Relaxed structures: Ga4Al4N5As3

One point defect at a time was put into Ga4Al4N5As3: Al vacancy (next to 4 N); Ga-on-As antisite (next to 4 Ga). The perfect cell has 32 atoms. Its lattice was held, and the atoms relaxed.

Ga4Al4N5As3 (Cm), relaxed in PBEsol:
{"group": "Cm", "cell": {"a": 11.427, "b": 6.864, "c": 8.27, "beta": 133.62}, "sites": [["Al", "2a", 0.0524, 0, 0.623], ["Al", "2a", 0.1599, 0, 0.3328], ["Al", "4b", 0.4478, 0.2561, 0.8332], ["As", "2a", 0.4808, 0, 0.3343], ["As", "4b", 0.2377, 0.2512, 0.8364], ["Ga", "2a", 0.0496, 0.5, 0.6648], ["Ga", "2a", 0.185, 0.5, 0.3359], ["Ga", "4b", 0.3253, 0.2762, 0.1852], ["N", "2a", 0.3784, 0, 0.6622], ["N", "2a", 0.4075, 0.5, 0.6636], ["N", "2a", 0.4782, 0.5, 0.3366], ["N", "4b", 0.1433, 0.2458, 0.1686]]}

A neutral Ga-on-As antisite (next to 4 Ga) in Ga4Al4N5As3 (Cm), 32-atom cell, relaxed in PBEsol:
32
Lattice="0 -6.8635 0 0.0042 3.4318 5.9874 -11.4266 0 -0.0075" pbc="T T T"
As -9.431 -5.119 0.943
Al -6.014 -5.101 0.908
As -3.541 -4.913 0.906
As -3.541 -1.951 0.906
Al -6.014 -1.763 0.908
As -9.431 -1.745 0.943
Al -0.461 -5.141 1.029
Al -0.461 -1.723 1.029
Ga -8.165 0 1.844
N -6.545 -3.432 1.948
N -6.225 0 1.917
N -0.915 0 1.994
N -0.616 -3.432 2.138
Al -2.819 0 2.11
Al -8.433 -3.432 2.234
Ga -2.547 -3.432 2.758
As -9.256 0 3.838
N -3.581 0 3.836
Ga -5.88 -3.432 3.876
Ga -0.141 0 3.939
Al -11.264 -3.432 4.008
N -9.203 -3.432 3.961
Al -5.684 0 3.951
Ga -2.543 -1.506 4.619
Ga -2.543 1.506 4.619
Ga -8.38 -1.859 4.856
N -6.424 -1.628 4.938
N -6.424 1.628 4.938
Ga -8.38 1.859 4.856
Ga -3.86 -3.432 4.984
N -0.592 -1.71 4.98
N -0.592 1.71 4.98
